Relaxed structures: SrSn4Se5

A uniaxial stress strained SrSn4Se5 along [010]. Positive strain is tensile. The atoms and the rest of the lattice relaxed, so that the only stress is the imposed one.

SrSn4Se5 (Immm), relaxed in r2SCAN:
{"group": "Immm", "cell": {"a": 4.303, "b": 6.077, "c": 21.55}, "sites": [["Se", "2d", 0, 0.5, 0], ["Se", "4j", 0, 0.5, 0.1986], ["Se", "4j", 0, 0.5, 0.3962], ["Sn", "4i", 0, 0, 0.2018], ["Sn", "4i", 0, 0, 0.3989], ["Sr", "2a", 0, 0, 0]]}

SrSn4Se5 (Immm), relaxed in HISS:
{"group": "Immm", "cell": {"a": 4.292, "b": 6.059, "c": 21.517}, "sites": [["Se", "2d", 0, 0.5, 0], ["Se", "4j", 0, 0.5, 0.1987], ["Se", "4j", 0, 0.5, 0.3961], ["Sn", "4i", 0, 0, 0.2018], ["Sn", "4i", 0, 0, 0.399], ["Sr", "2a", 0, 0, 0]]}

SrSn4Se5 (Immm), -1% uniaxial strain along [010], relaxed in r2SCAN:
{"group": "Immm", "cell": {"a": 4.307, "b": 6.016, "c": 21.569}, "sites": [["Se", "2d", 0, 0.5, 0], ["Se", "4j", 0, 0.5, 0.1986], ["Se", "4j", 0, 0.5, 0.3961], ["Sn", "4i", 0, 0, 0.2019], ["Sn", "4i", 0, 0, 0.3989], ["Sr", "2a", 0, 0, 0]]}

SrSn4Se5 (Immm), -1% uniaxial strain along [010], relaxed in PBEsol:
{"group": "Immm", "cell": {"a": 4.255, "b": 5.945, "c": 21.319}, "sites": [["Se", "2d", 0, 0.5, 0], ["Se", "4j", 0, 0.5, 0.1985], ["Se", "4j", 0, 0.5, 0.3961], ["Sn", "4i", 0, 0, 0.2023], ["Sn", "4i", 0, 0, 0.3993], ["Sr", "2a", 0, 0, 0]]}

SrSn4Se5 (Immm), -1% uniaxial strain along [010], relaxed in HISS:
{"group": "Immm", "cell": {"a": 4.296, "b": 5.998, "c": 21.539}, "sites": [["Se", "2d", 0, 0.5, 0], ["Se", "4j", 0, 0.5, 0.1987], ["Se", "4j", 0, 0.5, 0.3961], ["Sn", "4i", 0, 0, 0.2018], ["Sn", "4i", 0, 0, 0.399], ["Sr", "2a", 0, 0, 0]]}

SrSn4Se5 (Immm), -2% uniaxial strain along [010], relaxed in r2SCAN:
{"group": "Immm", "cell": {"a": 4.311, "b": 5.956, "c": 21.587}, "sites": [["Se", "2d", 0, 0.5, 0], ["Se", "4j", 0, 0.5, 0.1986], ["Se", "4j", 0, 0.5, 0.396], ["Sn", "4i", 0, 0, 0.202], ["Sn", "4i", 0, 0, 0.3989], ["Sr", "2a", 0, 0, 0]]}

SrSn4Se5 (Immm), -2% uniaxial strain along [010], relaxed in PBEsol:
{"group": "Immm", "cell": {"a": 4.259, "b": 5.885, "c": 21.333}, "sites": [["Se", "2d", 0, 0.5, 0], ["Se", "4j", 0, 0.5, 0.1985], ["Se", "4j", 0, 0.5, 0.396], ["Sn", "4i", 0, 0, 0.2024], ["Sn", "4i", 0, 0, 0.3993], ["Sr", "2a", 0, 0, 0]]}

SrSn4Se5 (Immm), -2% uniaxial strain along [010], relaxed in HISS:
{"group": "Immm", "cell": {"a": 4.3, "b": 5.938, "c": 21.561}, "sites": [["Se", "2d", 0, 0.5, 0], ["Se", "4j", 0, 0.5, 0.1987], ["Se", "4j", 0, 0.5, 0.396], ["Sn", "4i", 0, 0, 0.2019], ["Sn", "4i", 0, 0, 0.399], ["Sr", "2a", 0, 0, 0]]}

SrSn4Se5 (Immm), -3% uniaxial strain along [010], relaxed in r2SCAN:
{"group": "Immm", "cell": {"a": 4.316, "b": 5.895, "c": 21.605}, "sites": [["Se", "2d", 0, 0.5, 0], ["Se", "4j", 0, 0.5, 0.1985], ["Se", "4j", 0, 0.5, 0.3959], ["Sn", "4i", 0, 0, 0.2021], ["Sn", "4i", 0, 0, 0.3989], ["Sr", "2a", 0, 0, 0]]}

SrSn4Se5 (Immm), -3% uniaxial strain along [010], relaxed in PBEsol:
{"group": "Immm", "cell": {"a": 4.269, "b": 5.825, "c": 21.315}, "sites": [["Se", "2d", 0, 0.5, 0], ["Se", "4j", 0, 0.5, 0.1983], ["Se", "4j", 0, 0.5, 0.3958], ["Sn", "4i", 0, 0, 0.2026], ["Sn", "4i", 0, 0, 0.3994], ["Sr", "2a", 0, 0, 0]]}

SrSn4Se5 (Immm), -3% uniaxial strain along [010], relaxed in HISS:
{"group": "Immm", "cell": {"a": 4.306, "b": 5.877, "c": 21.579}, "sites": [["Se", "2d", 0, 0.5, 0], ["Se", "4j", 0, 0.5, 0.1986], ["Se", "4j", 0, 0.5, 0.3959], ["Sn", "4i", 0, 0, 0.202], ["Sn", "4i", 0, 0, 0.399], ["Sr", "2a", 0, 0, 0]]}

SrSn4Se5 (Immm), -3% uniaxial strain along [010], other dimensions held, relaxed in r2SCAN:
{"group": "Immm", "cell": {"a": 4.303, "b": 5.895, "c": 21.55}, "sites": [["Se", "2d", 0, 0.5, 0], ["Se", "4j", 0, 0.5, 0.1985], ["Se", "4j", 0, 0.5, 0.396], ["Sn", "4i", 0, 0, 0.2021], ["Sn", "4i", 0, 0, 0.399], ["Sr", "2a", 0, 0, 0]]}

SrSn4Se5 (Immm), -3% uniaxial strain along [010], other dimensions held, relaxed in PBEsol:
{"group": "Immm", "cell": {"a": 4.252, "b": 5.825, "c": 21.305}, "sites": [["Se", "2d", 0, 0.5, 0], ["Se", "4j", 0, 0.5, 0.1983], ["Se", "4j", 0, 0.5, 0.3958], ["Sn", "4i", 0, 0, 0.2026], ["Sn", "4i", 0, 0, 0.3994], ["Sr", "2a", 0, 0, 0]]}

SrSn4Se5 (Immm), -3% uniaxial strain along [010], other dimensions held, relaxed in HISS:
{"group": "Immm", "cell": {"a": 4.293, "b": 5.877, "c": 21.511}, "sites": [["Se", "2d", 0, 0.5, 0], ["Se", "4j", 0, 0.5, 0.1986], ["Se", "4j", 0, 0.5, 0.396], ["Sn", "4i", 0, 0, 0.2021], ["Sn", "4i", 0, 0, 0.3991], ["Sr", "2a", 0, 0, 0]]}
